Relaxed structures: Mo3Al

In Mo3Al, one Al atom in 8 was replaced by Ga or Hg. All runs used one cell of 32 atoms, in which the atoms and the lattice relaxed.

Ga substituting for Al in Mo3Al (Pm-3n), 1 in 8, relaxed in PBEsol (VASP):
{"group": "Im-3", "cell": {"a": 9.844}, "sites": [["Al", "6b", 0, 0, 0.5], ["Al", "8c", 0.25, 0.25, 0.25], ["Ga", "2a", 0, 0, 0], ["Mo", "24g", 0, 0.25, 0.1251], ["Mo", "24g", 0, 0.2503, 0.3751]]}

Hg substituting for Al in Mo3Al (Pm-3n), 1 in 8, relaxed in PBEsol (VASP):
{"group": "Im-3", "cell": {"a": 9.882}, "sites": [["Al", "6b", 0, 0, 0.5], ["Al", "8c", 0.25, 0.25, 0.25], ["Hg", "2a", 0, 0, 0], ["Mo", "24g", 0, 0.2505, 0.3753], ["Mo", "24g", 0, 0.2548, 0.1263]]}
